Relaxed structures: Ti3NbCo8

A uniaxial stress strained Ti3NbCo8 along [110]. Positive strain is tensile. Indices refer to the conventional cell of the ordered crystal (P-4m2). On the cubic axes of the simpler crystal in which Ti and Nb aren't told apart, [110] is of the type <100>. The atoms and the rest of the lattice relaxed, so that the only stress is the imposed one.

Ti3NbCo8 (P-4m2), -2% uniaxial strain along [110], relaxed in PBEsol (VASP):
{"group": "C222", "cell": {"a": 6.436, "b": 6.611, "c": 6.61}, "sites": [["Co", "8l", 0.124, 0.1245, 0.1252], ["Co", "8l", 0.1251, 0.375, 0.3757], ["Nb", "2b", 0, 0.5, 0], ["Ti", "2d", 0, 0, 0.5], ["Ti", "4k", 0.25, 0.25, 0.745]]}

Ti3NbCo8 (P-4m2), -1% uniaxial strain along [110], relaxed in PBEsol (VASP):
{"group": "C222", "cell": {"a": 6.502, "b": 6.589, "c": 6.589}, "sites": [["Co", "8l", 0.1242, 0.1244, 0.1251], ["Co", "8l", 0.125, 0.375, 0.3757], ["Nb", "2b", 0, 0.5, 0], ["Ti", "2d", 0, 0, 0.5], ["Ti", "4k", 0.25, 0.25, 0.7451]]}

Ti3NbCo8 (P-4m2), +1% uniaxial strain along [110], relaxed in PBEsol (VASP):
{"group": "C222", "cell": {"a": 6.547, "b": 6.633, "c": 6.548}, "sites": [["Co", "8l", 0.1243, 0.1244, 0.875], ["Co", "8l", 0.125, 0.375, 0.6243], ["Nb", "2b", 0, 0.5, 0], ["Ti", "2d", 0, 0, 0.5], ["Ti", "4k", 0.25, 0.25, 0.2548]]}

Ti3NbCo8 (P-4m2), +2% uniaxial strain along [110], relaxed in PBEsol (VASP):
{"group": "C222", "cell": {"a": 6.527, "b": 6.699, "c": 6.528}, "sites": [["Co", "8l", 0.1242, 0.1245, 0.875], ["Co", "8l", 0.125, 0.375, 0.6243], ["Nb", "2b", 0, 0.5, 0], ["Ti", "2d", 0, 0, 0.5], ["Ti", "4k", 0.25, 0.25, 0.2547]]}

Ti3NbCo8 (P-4m2), +2% uniaxial strain along [110], other dimensions held, relaxed in PBEsol (VASP):
{"group": "C222", "cell": {"a": 6.568, "b": 6.699, "c": 6.568}, "sites": [["Co", "8l", 0.1243, 0.1245, 0.8751], ["Co", "8l", 0.125, 0.3751, 0.6244], ["Nb", "2b", 0, 0.5, 0], ["Ti", "2d", 0, 0, 0.5], ["Ti", "4k", 0.25, 0.25, 0.2547]]}
